Relaxed structures: CuZn2Al

Films of CuZn2Al with (100) faces were cut to different thicknesses. Each has the bulk's composition, and bare surfaces. Indices refer to the conventional cell of the ordered crystal (Pmmn). The in-plane lattice was held at the bulk's, and all atoms relaxed.

CuZn2Al (Pmmn), relaxed in r2SCAN:
{"group": "Pmmn", "origin": 2, "cell": {"a": 4.232, "b": 5.265, "c": 4.874}, "sites": [["Al", "2b", 0.25, 0.75, 0.1359], ["Cu", "2a", 0.25, 0.25, 0.186], ["Zn", "4e", 0.25, 0.0016, 0.6617]]}

CuZn2Al (Pmmn), relaxed in PBEsol:
{"group": "Pmmn", "origin": 2, "cell": {"a": 4.209, "b": 5.242, "c": 4.895}, "sites": [["Al", "2b", 0.25, 0.75, 0.132], ["Cu", "2a", 0.25, 0.25, 0.1922], ["Zn", "4e", 0.25, 0.0024, 0.6612]]}

CuZn2Al (Pmmn), relaxed in r2SCAN+rVV10 (doubtful: it relaxed to a cell whose proportions differ from the given one's by over 8%):
{"group": "Pmmn", "origin": 2, "cell": {"a": 4.452, "b": 5.234, "c": 4.598}, "sites": [["Al", "2b", 0.25, 0.75, 0.1494], ["Cu", "2a", 0.25, 0.25, 0.1646], ["Zn", "4e", 0.25, 0.0012, 0.6596]]}

The (100) surface of CuZn2Al (Pmmn), 4.3 Å film, relaxed in r2SCAN:
8
Lattice="5.2655 0 0 0 4.8737 0 0 0 15.1422" pbc="T T F"
Zn 1.338 3.2 6.43
Zn 3.927 3.2 6.43
Al 0 0.74 6.458
Cu 2.633 0.803 6.538
Cu 0 4.071 8.604
Zn 1.295 1.673 8.713
Zn 3.971 1.673 8.713
Al 2.633 4.134 8.684

The (100) surface of CuZn2Al (Pmmn), 4.3 Å film, relaxed in PBEsol:
8
Lattice="5.2415 0 0 0 4.895 0 0 0 15.1422" pbc="T T F"
Zn 1.332 3.212 6.438
Zn 3.909 3.212 6.438
Al 0 0.737 6.47
Cu 2.621 0.823 6.562
Cu 0 4.072 8.58
Zn 1.288 1.683 8.704
Zn 3.953 1.683 8.704
Al 2.621 4.158 8.672

The (100) surface of CuZn2Al (Pmmn), 4.3 Å film, relaxed in r2SCAN+rVV10:
8
Lattice="5.2337 0 0 0 4.598 0 0 0 15.1422" pbc="T T F"
Al 0 0.718 6.416
Zn 1.342 3.022 6.385
Zn 3.892 3.022 6.385
Cu 2.617 0.726 6.501
Cu 0 3.872 8.641
Al 2.617 3.88 8.726
Zn 1.275 1.576 8.757
Zn 3.959 1.576 8.757

The (100) surface of CuZn2Al (Pmmn), 6.4 Å film, relaxed in r2SCAN:
12
Lattice="5.2655 0 0 0 4.8737 0 0 0 17.2843" pbc="T T F"
Al 0 0.736 6.39
Zn 1.33 3.213 6.375
Zn 3.936 3.213 6.375
Cu 2.633 0.816 6.554
Zn 1.29 1.671 8.642
Zn 3.975 1.671 8.642
Cu 0 4.062 8.642
Al 2.633 4.149 8.642
Cu 2.633 0.816 10.731
Al 0 0.736 10.894
Zn 1.33 3.213 10.91
Zn 3.936 3.213 10.91

The (100) surface of CuZn2Al (Pmmn), 6.4 Å film, relaxed in PBEsol:
12
Lattice="5.2415 0 0 0 4.895 0 0 0 17.2843" pbc="T T F"
Al 0 0.728 6.404
Zn 1.325 3.226 6.388
Zn 3.916 3.226 6.388
Cu 2.621 0.844 6.565
Zn 1.285 1.678 8.642
Zn 3.956 1.678 8.642
Cu 0 4.042 8.642
Al 2.621 4.182 8.642
Cu 2.621 0.844 10.719
Al 0 0.728 10.88
Zn 1.325 3.226 10.896
Zn 3.916 3.226 10.896

The (100) surface of CuZn2Al (Pmmn), 6.4 Å film, relaxed in r2SCAN+rVV10:
12
Lattice="5.2337 0 0 0 4.598 0 0 0 17.2843" pbc="T T F"
Al 0 0.72 6.336
Zn 1.33 3.033 6.313
Zn 3.903 3.033 6.313
Cu 2.617 0.739 6.506
Zn 1.274 1.575 8.642
Zn 3.96 1.575 8.642
Cu 0 3.873 8.642
Al 2.617 3.879 8.642
Cu 2.617 0.739 10.778
Al 0 0.72 10.949
Zn 1.33 3.033 10.972
Zn 3.903 3.033 10.972

The (100) surface of CuZn2Al (Pmmn), 8.6 Å film, relaxed in r2SCAN:
16
Lattice="5.2655 0 0 0 4.8737 0 0 0 19.4265" pbc="T T F"
Zn 1.338 3.213 6.336
Zn 3.927 3.213 6.336
Al 0 0.734 6.382
Cu 2.633 0.812 6.521
Zn 1.303 1.669 8.614
Zn 3.962 1.669 8.614
Al 2.633 4.162 8.595
Cu 0 4.055 8.65
Al 0 0.712 10.831
Cu 2.633 0.818 10.776
Zn 1.329 3.204 10.812
Zn 3.936 3.204 10.812
Cu 0 4.061 12.905
Al 2.633 4.14 13.045
Zn 1.294 1.66 13.09
Zn 3.971 1.66 13.09

The (100) surface of CuZn2Al (Pmmn), 8.6 Å film, relaxed in PBEsol:
16
Lattice="5.2415 0 0 0 4.895 0 0 0 19.4265" pbc="T T F"
Al 0 0.728 6.402
Zn 1.333 3.23 6.359
Zn 3.908 3.23 6.359
Cu 2.621 0.845 6.542
Zn 1.297 1.679 8.621
Zn 3.945 1.679 8.621
Al 2.621 4.2 8.603
Cu 0 4.037 8.651
Al 0 0.695 10.823
Cu 2.621 0.858 10.775
Zn 1.324 3.216 10.805
Zn 3.917 3.216 10.805
Cu 0 4.05 12.885
Al 2.621 4.167 13.024
Zn 1.287 1.665 13.068
Zn 3.954 1.665 13.068

The (100) surface of CuZn2Al (Pmmn), 8.6 Å film, relaxed in r2SCAN+rVV10:
16
Lattice="5.2337 0 0 0 4.598 0 0 0 19.4265" pbc="T T F"
Al 0 0.703 6.319
Zn 1.335 3.024 6.264
Zn 3.899 3.024 6.264
Cu 2.617 0.734 6.456
Zn 1.288 1.573 8.593
Zn 3.945 1.573 8.593
Cu 0 3.865 8.642
Al 2.617 3.89 8.569
Cu 2.617 0.734 10.785
Zn 1.329 3.025 10.833
Zn 3.905 3.025 10.833
Al 0 0.708 10.857
Cu 0 3.864 12.971
Al 2.617 3.895 13.107
Zn 1.282 1.574 13.162
Zn 3.952 1.574 13.162
